Mn6Fe4CoGe (Amm2)

This crystal was modelled from Mn6Co5Ge (Cmmm) by replacing 80% of the Co by Fe in an ordered pattern.

How was it computed?
We optimised the atoms and lattice with plane-wave PBEsol in VASP, keeping the symmetry. We then ran r2SCAN (VASP) on the result. For comparison we relaxed it with the machine-learned potential PET-OMat-S.

Computing times, on virtual CPUs of a shared Intel Xeon server
Method | k-points | One run
PBEsol (VASP) | 8×8×6 | 5 min on 16 CPUs
r2SCAN (VASP) | 8×8×6 | 35 min on 16 CPUs
PET-OMat-S | n/a | under 1 s on 1 CPU
One run is the wall time to compute the 12-atom cell from scratch, at fixed geometry with those k-points, plus any analysis of its bands, orbitals and charges, which differs between methods.

The formation energy's elemental references include antiferromagnetic fcc Mn. The density of states is a broadened average over interpolated bands, and can be 20% or more from the value at the Fermi level itself. The spins were started parallel, and another order may lie lower.

Where are the atoms?
The crystal is orthorhombic, Amm2 (No. 38), with a = 5.703 Å, b = 3.924 Å, c = 11.796 Å. Its sites are Mn 4c (0.237, 0, 0.9986), 4c (0.245, 0, 0.3315), 4c (0.246, 0, 0.6697); Fe 2a (0, 0, 0.5005), 2a (0, 0, 0.8326), 2b (1/2, 0, 0.1645), 2b (1/2, 0, 0.8358); Co 2a (0, 0, 0.1666); Ge 2b (1/2, 0, 0.5003).

What is known of its stability?
At 0 K, PET-OMat-S finds no imaginary vibration at the zone centre. In PBEsol it is unstable against its elements.

What does the calculation predict?
Property | Method and value
Formation energy (eV/atom) | PBEsol gives 0.030, PET-OMat-S gives −0.005
Spin moment per atom (μB) | PBEsol gives 1.54, r2SCAN gives 1.76
Volume per atom (Å³) | PBEsol gives 11.00, PET-OMat-S gives 11.64
Bulk modulus (GPa) | PET-OMat-S gives 166
Density of states within 0.4 eV of E_F (states/eV per atom) | PBEsol gives 1.18, r2SCAN gives 0.73

It has no band gap in PBEsol, and the states at the Fermi level are mainly Mn d and Fe d.